Monoclinic LaY2Al3O9 from first principles

LaY2Al3O9 was built from LaY2Lu3O9 (Cm; itself made from Y2O3 by substitution) by replacing Lu by Al.

How was it computed?
We optimised the atoms and lattice with plane-wave HSE06 in VASP, keeping the symmetry. We then ran G0W0@HSE06 (VASP) on the result.

Computing times, on virtual CPUs of a shared AMD EPYC server
Method | k-points | One run
HSE06 (VASP) | 4×4×2 | 17 min on 16 CPUs
r2SCAN (VASP) | 7×7×3 | 2.4 min on 4 CPUs
mBJ (VASP) | 7×7×3 | 15 min on 1 CPU
PBE0 (VASP) | 4×4×2 | 13 min on 16 CPUs
G0W0@HSE06 (VASP) | 3×3×1 | 7.8 min on 16 CPUs
evGW@r2SCAN (VASP) | 3×3×1 | 23 min on 12 CPUs
One run is the wall time to compute the 15-atom cell from scratch, at fixed geometry with those k-points, plus any analysis of its bands, orbitals and charges, which differs between methods. Semilocal runs correct the energies, forces and stresses of HSE06 (VASP) for a coarse k-mesh, and a single run's time leaves them out.

An atom moved by 0.8 Å as the cell relaxed, so its bonds may not be those that it was built with. A machine-learned potential finds that this structure, once disturbed, distorts and gains at least 39 meV per atom. The G0W0@HSE06 gap is rough, as its basis and k-mesh aren't fully converged. The HSE06 k-mesh is coarse, which can put its gap about 0.1 eV off.

Where are the atoms?
The crystal is monoclinic, Cm (No. 8), with a = 12.917 Å, b = 3.267 Å, c = 8.658 Å, β = 94.6°. Its sites are O 2a (0.1404, 0, 0.279), 2a (0.8825, 0, 0.079), 2a (0.8153, 0, 0.426), 2a (0.4779, 0, 0.320), 2a (0.4714, 0, 0.627), 2a (0.5442, 0, 0.044), 2a (0.1956, 0, 0.951), 2a (0.1594, 0, 0.635), 2a (0.8166, 0, 0.769); Y 2a (0.6284, 0, 0.476), 2a (0.7232, 0, 0.119); La 2a (0.0005, 0, 0.842); Al 2a (0.3831, 0, 0.459), 2a (0.2602, 0, 0.784), 2a (0.0012, 0, 0.189).

What does the calculation predict?
Property | HSE06 | G0W0@HSE06
Band gap (eV) | 3.73 | 4.40
Formation energy (eV/atom) | −3.258 | n/a
Volume per atom (Å³) | 12.14 | n/a

In HSE06 the valence edge is mainly O p. evGW@r2SCAN tends to overestimate gaps. The self-consistent evGW@r2SCAN in the program VASP gives a band gap of 4.79 eV. Local-orbital PBEsol in the program CP2K disagrees on the band gap, giving 2.07 eV. PBEsol in the program VASP disagrees on the band gap, giving 2.28 eV.

What is known of its stability?
At 0 K, the machine-learned potential MACE-MPA-0 finds it unstable, with imaginary vibration at the zone centre (down to 146i cm⁻¹).